Orthorhombic In2Ga6As3PSb4 from first principles

In2Ga6As3PSb4 was derived from InGa3P2Sb2 (P-4m2; itself made from GaSb by substitution) by replacing 75% of the P by As in an ordered pattern.

HSE06: hybrid DFT (VASP), gave the structure
r2SCAN: meta-GGA DFT (VASP), relaxed for itself
PET-OMat-S: machine-learned potential, relaxed for itself

Computing times, on virtual CPUs of a shared Intel Xeon server
Method | k-points | One run
HSE06 (VASP) | 3×3×3 | 29 min on 16 CPUs
r2SCAN (VASP) | 4×4×4 | 4.3 min on 8 CPUs
B1WC (VASP) | 2×2×2 | 5 min on 12 CPUs
PET-OMat-S | n/a | under 1 s on 1 CPU
One run is the wall time to compute the 16-atom cell from scratch, at fixed geometry with those k-points, plus any analysis of its bands, orbitals and charges, which differs between methods. Semilocal runs correct the energies, forces and stresses of HSE06 (VASP) for a coarse k-mesh, and a single run's time leaves them out.

Spin-orbit coupling is left out of the properties listed below, though the crystal holds Sb. The formation energy's elemental references include orthorhombic P. The HSE06 k-mesh is coarse, which can put its gap about 0.05 eV off.

The crystal is orthorhombic (Fmm2). Its primitive cell in fractional coordinates:
a, b, c = 5.983, 5.983, 12.712 Å; α, β, γ = 103.6°, 103.6°, 90.06°
As 0.4361 0.9361 0.3723
As 0.9361 0.4361 0.3723
As 0.065 0.065 0.6301
P 0.5646 0.5646 0.6292
Ga 0.3759 0.3759 0.7383
Ga 0.8624 0.8624 0.7383
Ga 0.002 0.497 0.999
Ga 0.497 0.002 0.999
Ga 0.1278 0.1278 0.2598
Ga 0.632 0.632 0.2598
In 0.2559 0.7472 0.5032
In 0.7472 0.2559 0.5032
Sb 0.6844 0.1844 0.8687
Sb 0.1844 0.6844 0.8687
Sb 0.8136 0.8136 0.1272
Sb 0.3155 0.3155 0.131

Method | Band gap (eV) | Formation energy (eV/atom) | Volume per atom (Å³) | Bulk modulus (GPa)
HSE06 | 0.54 | −0.305 | 26.82 | n/a
r2SCAN | 0.19 | −0.300 | 26.80 | n/a
PET-OMat-S | n/a | −0.194 | 27.91 | 49

In HSE06 the gap is direct in this ordered cell; the conduction edge is mainly Ga s and Sb s.

At 0 K, PET-OMat-S finds no imaginary vibration in a supercell of 64 atoms.